Crystal record: Cd2Zn6Se5STe2 (Cm)

Cd2Zn6Se5STe2 was modelled from CdZn3Se3Te (R3m; itself made from CdZn3Se4 by substitution) by rearranging the Se and Te atoms into a pattern of space group Imm2, then replacing 16.7% of the Se by S in an ordered pattern.

The geometry is from HSE06 (VASP, 450 eV cutoff) under symmetry constraints. Values from r2SCAN (VASP) follow a separate relaxation.

Computing times, on virtual CPUs of a shared Intel Xeon server
Method | k-points | One run
HSE06 (VASP) | 2×2×2 | 5.2 min on 16 CPUs
r2SCAN (VASP) | 4×4×4 | 4.9 min on 16 CPUs
One run is the wall time to compute the 16-atom cell from scratch, at fixed geometry with those k-points, plus any analysis of its bands, orbitals and charges, which differs between methods. Semilocal runs correct the energies, forces and stresses of HSE06 (VASP) for a coarse k-mesh, and a single run's time leaves them out.

Spin-orbit coupling is left out of the properties listed below, though the crystal holds Te. The formation energy's elemental references include the S8 molecule. The HSE06 k-mesh is coarse, which can put its gap about 0.05 eV off.

Method | Band gap (eV) | Formation energy (eV/atom) | Volume per atom (Å³)
HSE06 | 1.45 | −0.752 | 25.53
r2SCAN | 1.00 | −0.732 | 25.19

In HSE06 the gap is direct in this ordered cell; the valence edge is mainly Te p; the conduction edge is mainly Zn s and Se s. PBEsol in the program VASP disagrees on the band gap, giving 0.47 eV.

At 0 K, the machine-learned potential PET-OMat-S finds no imaginary vibration at the zone centre.

The crystal is monoclinic (Cm). Its primitive cell in extended XYZ format, in Å:
16
Lattice="4.142 -2.4045 6.801 -4.1882 -2.412 6.7848 0.0052 -4.8118 -6.7913" pbc="T T T"
Zn 1.927 -5.858 -3.329
Zn 1.99 -5.992 6.759
Zn -0.01 -2.491 -3.414
Zn -0.02 -7.13 -0.066
Zn 2.064 -8.34 3.357
Zn 1.989 -3.652 -0.131
S -2.259 -6.031 4.246
Se 1.88 -3.642 7.657
Se -0.074 -2.279 4.242
Se -0.103 -7.049 7.66
Se 2.083 -6.027 4.252
Se -0.074 -4.775 0.71
Te -2.101 -3.624 7.635
Te -0.104 -4.783 10.914
Cd 3.975 -7.111 0.068
Cd -0.125 -4.811 3.378